Relaxed structures: HfTa2C3

Films of HfTa2C3 with (001) faces were cut to different thicknesses. Each has the bulk's composition, and bare surfaces. The in-plane lattice was held at the bulk's, and all atoms relaxed.

The (001) surface of HfTa2C3 (Cmcm), 4.5 Å film, relaxed in PBEsol (GPAW):
12
Lattice="7.1034 -0.0003 0 -1.4209 4.2627 0 0 0 15.2479" pbc="T T F"
C 1.099 0.366 6.482
C 5.325 1.775 6.46
C 2.458 3.187 6.492
Hf 4.631 3.912 6.495
Ta 3.178 1.059 6.631
Ta 0.352 2.485 6.646
Ta 5.331 1.777 8.602
Ta 2.504 3.203 8.617
Hf 1.052 0.351 8.753
C 3.225 1.075 8.756
C 0.358 2.487 8.788
C 4.584 3.896 8.766

The (001) surface of HfTa2C3 (Cmcm), 6.7 Å film, relaxed in PBEsol (GPAW):
18
Lattice="7.1034 -0.0003 0 -1.4209 4.2627 0 0 0 17.4958" pbc="T T F"
C 1.105 0.368 6.437
C 5.326 1.775 6.48
C 2.456 3.187 6.469
Hf 4.616 3.907 6.536
Ta 3.194 1.065 6.669
Ta 0.365 2.49 6.662
Hf 1.04 0.347 8.748
C 3.215 1.072 8.748
Ta 5.326 1.775 8.748
C 0.353 2.486 8.748
Ta 2.507 3.204 8.748
C 4.59 3.898 8.748
Ta 3.194 1.065 10.826
Ta 0.365 2.49 10.834
C 5.326 1.775 11.015
C 2.456 3.187 11.027
Hf 4.616 3.907 10.959
C 1.105 0.368 11.059

The (001) surface of HfTa2C3 (Cmcm), 9.0 Å film, relaxed in PBEsol (GPAW):
24
Lattice="7.1034 -0.0003 0 -1.4209 4.2627 0 0 0 19.7437" pbc="T T F"
C 1.103 0.368 6.454
C 5.321 1.774 6.477
C 2.453 3.186 6.496
Hf 4.61 3.905 6.527
Ta 3.189 1.063 6.662
Ta 0.364 2.49 6.654
C 3.211 1.07 8.715
C 0.354 2.486 8.713
C 4.585 3.897 8.696
Hf 1.05 0.35 8.786
Ta 5.323 1.774 8.8
Ta 2.493 3.199 8.818
Ta 3.19 1.063 10.926
Ta 0.36 2.488 10.944
C 1.097 0.366 11.048
C 5.328 1.776 11.031
C 2.471 3.192 11.029
Hf 4.633 3.912 10.958
Ta 5.318 1.773 13.09
Ta 2.494 3.199 13.082
Hf 1.072 0.357 13.217
C 3.23 1.077 13.248
C 0.361 2.489 13.267
C 4.58 3.895 13.29
